Relaxed structures: VS2

Sheets with different numbers of (0001) layers were taken from layered VS2, stacked as in the bulk. Each sheet stands free in vacuum, and its atoms and in-plane lattice relaxed.

A sheet of VS2 (P63/mmc), 5 layers, spin-polarized, relaxed in PBE+D3(BJ) (GPAW):
15
Lattice="3.1417 0 0 -1.5709 2.7208 0 0 0 39.1073" pbc="T T F"
S 0 1.814 6.356
V 1.571 0.907 7.86
S 0 1.814 9.345
S 1.571 0.907 12.22
V 0 1.814 13.71
S 1.571 0.907 15.198
S 0 1.814 18.065
V 1.571 0.907 19.554
S 0 1.814 21.043
S 1.571 0.907 23.909
V 0 1.814 25.397
S 1.571 0.907 26.888
S 0 1.814 29.762
V 1.571 0.907 31.247
S 0 1.814 32.752
